Relaxed structures: MgGeN2

In strained MgGeN2, one Ge atom in 9 was replaced by Fe, In or Sb. All runs used one cell of 36 atoms, in which the atoms and the lattice normal to the strained plane relaxed.

Fe substituting for Ge in MgGeN2 (P3m1), under +2% of biaxial strain in the (0001) plane (on the ordered crystal's own axes), 1 in 9, spin-polarized, relaxed in PBEsol (VASP):
{"group": "R3m", "cell": {"a": 9.82, "c": 15.816}, "sites": [["Fe", "3a", 0, 0, 0.2252], ["Ge", "3a", 0, 0, 0.5449], ["Ge", "3a", 0, 0, 0.8801], ["Ge", "18c", 0.0017, 0.3346, 0.2137], ["Mg", "9b", 0.1094, 0.5547, 0.0586], ["Mg", "9b", 0.1096, 0.5548, 0.729], ["Mg", "9b", 0.1105, 0.2211, 0.7256], ["N", "3a", 0, 0, 0.1163], ["N", "3a", 0, 0, 0.4328], ["N", "3a", 0, 0, 0.7687], ["N", "9b", 0.1031, 0.5516, 0.9229], ["N", "9b", 0.1105, 0.221, 0.9265], ["N", "9b", 0.1107, 0.2213, 0.5904], ["N", "18c", 0.0007, 0.3326, 0.7684]]}

In substituting for Ge in MgGeN2 (P3m1), under +2% of biaxial strain in the (0001) plane (on the ordered crystal's own axes), 1 in 9, spin-polarized, relaxed in PBEsol (VASP):
{"group": "R3m", "cell": {"a": 9.82, "c": 16.089}, "sites": [["Ge", "3a", 0, 0, 0.5462], ["Ge", "3a", 0, 0, 0.8816], ["Ge", "18c", 0.0043, 0.3366, 0.2146], ["In", "3a", 0, 0, 0.217], ["Mg", "9b", 0.1071, 0.5536, 0.7229], ["Mg", "9b", 0.1083, 0.5542, 0.0604], ["Mg", "9b", 0.111, 0.5555, 0.3939], ["N", "3a", 0, 0, 0.0892], ["N", "3a", 0, 0, 0.4355], ["N", "3a", 0, 0, 0.7711], ["N", "9b", 0.0867, 0.5434, 0.9293], ["N", "9b", 0.108, 0.554, 0.5907], ["N", "9b", 0.111, 0.222, 0.5916], ["N", "18c", 0, 0.3324, 0.1042]]}

Sb substituting for Ge in MgGeN2 (P3m1), under +2% of biaxial strain in the (0001) plane (on the ordered crystal's own axes), 1 in 9, relaxed in PBEsol (VASP):
{"group": "R3m", "cell": {"a": 9.82, "c": 16.053}, "sites": [["Ge", "3a", 0, 0, 0.5454], ["Ge", "3a", 0, 0, 0.8801], ["Ge", "18c", 0.0008, 0.3379, 0.2134], ["Mg", "9b", 0.1077, 0.5538, 0.0614], ["Mg", "9b", 0.1079, 0.5539, 0.7249], ["Mg", "9b", 0.1109, 0.2218, 0.7266], ["N", "3a", 0, 0, 0.0982], ["N", "3a", 0, 0, 0.4345], ["N", "3a", 0, 0, 0.7699], ["N", "9b", 0.0906, 0.5453, 0.9281], ["N", "9b", 0.111, 0.222, 0.5914], ["N", "9b", 0.1111, 0.2221, 0.9251], ["N", "18c", 0.0013, 0.3339, 0.7701], ["Sb", "3a", 0, 0, 0.219]]}
